Crystal record: CoAgSn2In2 (P-6m2)

This crystal was built from AuAgCu2In2 (P-6m2; itself made from Cu2In by substitution) by replacing Cu by Sn, then replacing Au by Co.

Method
GPAW relaxed the cell in PBE, with GPAW's PBE PAW data sets, plane waves to 650 eV, Gaussian smearing of 0.1 eV. A copy was also relaxed with the machine-learned potential PET-OMat-S.

Computing times, on virtual CPUs of a shared server
Method | k-points | One run
PBE (GPAW) | 9×9×6 | 3.6 min on 6 CPUs
PET-OMat-S | n/a | under 1 s on 1 CPU
One run is the wall time to compute the 6-atom cell from scratch, at fixed geometry with those k-points, plus any analysis of its bands, orbitals and charges, which differs between methods.

The cell's proportions changed by 23% as it relaxed. A machine-learned potential finds that this structure, once disturbed, distorts and gains at least 224 meV per atom. The density of states is a broadened average over interpolated bands, and can be 20% or more from the value at the Fermi level itself. In a related crystal, the density of states at E_F still moved on a denser k-mesh. The spins were started parallel, and another order may lie lower.

Properties
Property | Method and value
Formation energy (eV/atom) | PBE gives 0.287, PET-OMat-S gives 0.258
Spin moment per atom (μB) | PBE gives 0.13
Volume per atom (Å³) | PBE gives 22.93, PET-OMat-S gives 22.85
Density of states at E_F (states/eV per atom) | PBE gives 0.89

It has no band gap in PBE, and the states at the Fermi level are mainly Co d.

Stability
At 0 K, PET-OMat-S finds it unstable against strain. In PBE it is unstable against its elements.

Structure
data_CoAgSn2In2
_symmetry_space_group_name_H-M 'P-6m2'
_symmetry_Int_Tables_number 187
_cell_length_a 4.636
_cell_length_b 4.636
_cell_length_c 7.392
_cell_angle_alpha 90
_cell_angle_beta 90
_cell_angle_gamma 120
loop_
_atom_site_label
_atom_site_fract_x
_atom_site_fract_y
_atom_site_fract_z
Sn1 0 0 0.2244
Ag1 0.3333 0.6667 0.5
In1 0.6667 0.3333 0.5
In2 0.3333 0.6667 0
Co1 0.6667 0.3333 0